Relaxed structures: TiPtSe4

In TiPtSe4, one Pt atom in 6 was replaced by Rh or Sb. All runs used one cell of 36 atoms, in which the atoms and the lattice relaxed.

Rh substituting for Pt in TiPtSe4 (P-3m1), 1 in 6, relaxed in PBE+D3(BJ):
{"group": "P31m", "cell": {"a": 6.297, "c": 21.55}, "sites": [["Pt", "1a", 0, 0, 0.6154], ["Pt", "2b", "1/3", "2/3", 0.3838], ["Pt", "2b", "1/3", "2/3", 0.6152], ["Rh", "1a", 0, 0, 0.3838], ["Se", "3c", 0, 0.3291, 0.4452], ["Se", "3c", 0, 0.3332, 0.2022], ["Se", "3c", 0, 0.3333, 0.937], ["Se", "3c", 0, 0.3335, 0.6785], ["Se", "3c", 0, 0.6666, 0.7988], ["Se", "3c", 0, 0.6667, 0.0641], ["Se", "3c", 0, 0.6669, 0.5529], ["Se", "3c", 0, 0.6705, 0.3214], ["Ti", "1a", 0, 0, 0.1329], ["Ti", "1a", 0, 0, 0.8681], ["Ti", "2b", "1/3", "2/3", 0.1327], ["Ti", "2b", "1/3", "2/3", 0.8682]]}

Sb substituting for Pt in TiPtSe4 (P-3m1), 1 in 6, relaxed in PBE+D3(BJ):
{"group": "P31m", "cell": {"a": 6.309, "c": 22.102}, "sites": [["Pt", "1a", 0, 0, 0.6247], ["Pt", "2b", "1/3", "2/3", 0.3813], ["Pt", "2b", "1/3", "2/3", 0.6238], ["Sb", "1a", 0, 0, 0.3789], ["Se", "3c", 0, 0.3321, 0.1943], ["Se", "3c", 0, 0.3333, 0.9356], ["Se", "3c", 0, 0.3339, 0.6852], ["Se", "3c", 0, 0.3508, 0.4474], ["Se", "3c", 0, 0.6425, 0.314], ["Se", "3c", 0, 0.6664, 0.0597], ["Se", "3c", 0, 0.6667, 0.801], ["Se", "3c", 0, 0.6682, 0.5628], ["Ti", "1a", 0, 0, 0.1266], ["Ti", "1a", 0, 0, 0.8687], ["Ti", "2b", "1/3", "2/3", 0.1266], ["Ti", "2b", "1/3", "2/3", 0.8688]]}
